BeZn3Cd6S2Te8 (P1)

BeZn3Cd6S2Te8 was derived from Mg2Cd3STe4 (Imm2; itself made from CdTe by substitution) by replacing 75% of the Mg by Zn in an ordered pattern, then replacing Mg by Be.

Method
VASP relaxed the cell in HSE06, with PBE PAW potentials (Be, S, Zn, Cd, Te_GW), a 450 eV cutoff, Gaussian smearing of 0.02 eV, 25% exact exchange screened at 0.2 1/Å, and energies, forces and stresses corrected to twice the k-points along each axis by r2SCAN's change. A copy was also relaxed with r2SCAN (VASP).

Computing times, on virtual CPUs of a shared Intel Xeon server
Method | k-points | One run
HSE06 (VASP) | 2×2×1 | 6.3 min on 8 CPUs
r2SCAN (VASP) | 3×3×2 | 6.7 min on 8 CPUs
One run is the wall time to compute the 20-atom cell from scratch, at fixed geometry with those k-points, plus any analysis of its bands, orbitals and charges, which differs between methods. Semilocal runs correct the energies, forces and stresses of HSE06 (VASP) for a coarse k-mesh, and a single run's time leaves them out.

Spin-orbit coupling is left out of the properties listed below, though the crystal holds Te. The formation energy's elemental references include the S8 molecule. The HSE06 k-mesh is coarse, which can put its gap about 0.1 eV off.

Properties
Property | Method and value
Band gap (eV) | HSE06 gives 1.58, r2SCAN gives 1.18
Formation energy (eV/atom) | HSE06 gives −0.605, r2SCAN gives −0.590
Volume per atom (Å³) | HSE06 gives 29.65, r2SCAN gives 29.52
Harmonic-mean electron mass (m_e) | r2SCAN gives 0.120

In HSE06 the gap is nearly direct; the conduction edge is mainly Te s and Cd s. PBEsol in the program VASP disagrees on the band gap, giving 0.69 eV.

Structure
The crystal is triclinic, P1 (No. 1), with a = 7.590 Å, b = 7.591 Å, c = 11.555 Å, α = 71.0°, β = 83.8°, γ = 70.4°. Its sites are Zn (0.498, 0.583, 0.8338), (0.997, 0.083, 0.8258), (0.997, 0.910, 0.1743); Be (0.490, 0.405, 0.1707); S (0.885, 0.885, 0.0000), (0.391, 0.384, 0.0150); Cd (0.491, 0.793, 0.3978), (0.992, 0.294, 0.3955), (0.995, 0.693, 0.6004), (0.491, 0.199, 0.5896), (0.021, 0.517, 0.0078), (0.520, 0.018, 0.0052); Te (0.372, 0.748, 0.1880), (0.842, 0.277, 0.1882), (0.881, 0.692, 0.3794), (0.382, 0.200, 0.3635), (0.881, 0.073, 0.6185), (0.384, 0.571, 0.6238), (0.870, 0.460, 0.8140), (0.368, 0.966, 0.8087).